Relaxed structures: LiSc2Ga2

In LiSc2Ga2, one Sc atom in 12 was replaced by Y or Hf. All runs used one cell of 30 atoms, in which the atoms and the lattice relaxed.

Y substituting for Sc in LiSc2Ga2 (P4/mbm), 1 in 12, relaxed in PBE (GPAW):
{"group": "Amm2", "cell": {"a": 12.46, "b": 9.688, "c": 9.842}, "sites": [["Ga", "2a", 0, 0, 0.3628], ["Ga", "2a", 0, 0, 0.6382], ["Ga", "4c", 0.3292, 0, 0.6299], ["Ga", "4c", 0.3312, 0, 0.3606], ["Ga", "4d", 0, 0.1371, 0.9974], ["Ga", "8f", 0.3305, 0.1403, 0.0062], ["Li", "4d", 0, 0.2498, 0.2489], ["Li", "8f", 0.3286, 0.2489, 0.7517], ["Sc", "2b", 0.5, 0, 0.169], ["Sc", "4c", 0.1639, 0, 0.164], ["Sc", "4c", 0.1675, 0, 0.8354], ["Sc", "4e", 0.5, 0.1633, 0.4984], ["Sc", "8f", 0.164, 0.1643, 0.4988], ["Y", "2b", 0.5, 0, 0.8337]]}

Hf substituting for Sc in LiSc2Ga2 (P4/mbm), 1 in 12, relaxed in PBE (GPAW):
{"group": "Amm2", "cell": {"a": 12.411, "b": 9.691, "c": 9.667}, "sites": [["Ga", "2a", 0, 0, 0.362], ["Ga", "2a", 0, 0, 0.6381], ["Ga", "4c", 0.333, 0, 0.3635], ["Ga", "4c", 0.3342, 0, 0.6393], ["Ga", "4d", 0, 0.1378, 0.0011], ["Ga", "8f", 0.3333, 0.1373, 0.9974], ["Hf", "2b", 0.5, 0, 0.8361], ["Li", "4d", 0, 0.25, 0.7505], ["Li", "8f", 0.3368, 0.2499, 0.2494], ["Sc", "2b", 0.5, 0, 0.1654], ["Sc", "4c", 0.1664, 0, 0.8355], ["Sc", "4c", 0.168, 0, 0.1648], ["Sc", "4e", 0.5, 0.1666, 0.4998], ["Sc", "8f", 0.1671, 0.1648, 0.5005]]}
